Relaxed structures: CrB4

The amount of V in CrB4 was varied, by putting it in place of one Cr atom in cells of 30 and 20 atoms. In each cell the atoms and the lattice relaxed.

V substituting for Cr in CrB4 (Immm), 16.7% V, relaxed in PBEsol (VASP):
{"group": "C2/m", "cell": {"a": 6.171, "b": 14.194, "c": 5.668, "beta": 117.32}, "sites": [["B", "8j", 0.1561, 0.4347, 0.8283], ["B", "8j", 0.157, 0.2318, 0.3292], ["B", "8j", 0.158, 0.1021, 0.8284], ["B", "8j", 0.1585, 0.1018, 0.3298], ["B", "8j", 0.1587, 0.2325, 0.8286], ["B", "8j", 0.159, 0.4341, 0.3293], ["Cr", "2c", 0, 0, 0.5], ["Cr", "4g", 0, 0.3324, 0], ["Cr", "4h", 0, 0.3329, 0.5], ["V", "2a", 0, 0, 0]]}

V substituting for Cr in CrB4 (Immm), 25% V, relaxed in PBEsol (VASP):
{"group": "Fmmm", "cell": {"a": 5.673, "b": 9.485, "c": 10.983}, "sites": [["B", "16m", 0, 0.0975, 0.1723], ["B", "16m", 0, 0.0991, 0.3298], ["B", "32p", 0.25, 0.1525, 0.4207], ["Cr", "4b", 0, 0, 0.5], ["Cr", "8f", 0.25, 0.25, 0.25], ["V", "4a", 0, 0, 0]]}
